Relaxed structures: Ba2H3NO6

In Ba2H3NO6, every O atom was replaced by S or Se. Each began in the structure of Ba2H3NO6, and the atoms and the lattice relaxed within its symmetry.

Ba2H3NO6 (P-62m), relaxed in PBE (VASP):
{"group": "P-62m", "cell": {"a": 7.028, "c": 3.831}, "sites": [["Ba", "2c", "1/3", "2/3", 0], ["H", "3g", 0, 0.3121, 0.5], ["N", "1a", 0, 0, 0], ["O", "3f", 0, 0.8194, 0], ["O", "3g", 0, 0.451, 0.5]]}

Ba2H3NO6 (P-62m), relaxed in PBEsol (GPAW):
{"group": "P-62m", "cell": {"a": 6.914, "c": 3.781}, "sites": [["Ba", "2c", "1/3", "2/3", 0], ["H", "3g", 0, 0.3079, 0.5], ["N", "1a", 0, 0, 0], ["O", "3f", 0, 0.8182, 0], ["O", "3g", 0, 0.4494, 0.5]]}

Ba2H3NO6 (P-62m), relaxed in PBE+D3 (SIESTA):
{"group": "P-62m", "cell": {"a": 6.96, "c": 3.805}, "sites": [["Ba", "2c", "1/3", "2/3", 0], ["H", "3g", 0, 0.3054, 0.5], ["N", "1a", 0, 0, 0], ["O", "3f", 0, 0.8158, 0], ["O", "3g", 0, 0.4474, 0.5]]}

Ba2H3NS6 (P-62m), relaxed in r2SCAN (our DFT code):
{"group": "P-62m", "cell": {"a": 8.25, "c": 4.449}, "sites": [["Ba", "2c", "1/3", "2/3", 0], ["H", "3g", 0, 0.313, 0.5], ["N", "1a", 0, 0, 0], ["S", "3f", 0, 0.7968, 0], ["S", "3g", 0, 0.4764, 0.5]]}

Ba2H3NSe6 (P-62m), unstable to distortion according to a learned potential, relaxed in PBEsol (GPAW):
{"group": "P-62m", "cell": {"a": 8.47, "c": 4.51}, "sites": [["Ba", "2c", "1/3", "2/3", 0], ["H", "3g", 0, 0.3082, 0.5], ["N", "1a", 0, 0, 0], ["Se", "3f", 0, 0.7828, 0], ["Se", "3g", 0, 0.4851, 0.5]]}

Ba2H3NSe6 (P-62m), unstable to distortion according to a learned potential, relaxed in PBE+D3 (SIESTA):
{"group": "P-62m", "cell": {"a": 8.57, "c": 4.551}, "sites": [["Ba", "2c", "1/3", "2/3", 0], ["H", "3g", 0, 0.2981, 0.5], ["N", "1a", 0, 0, 0], ["Se", "3f", 0, 0.7808, 0], ["Se", "3g", 0, 0.4741, 0.5]]}
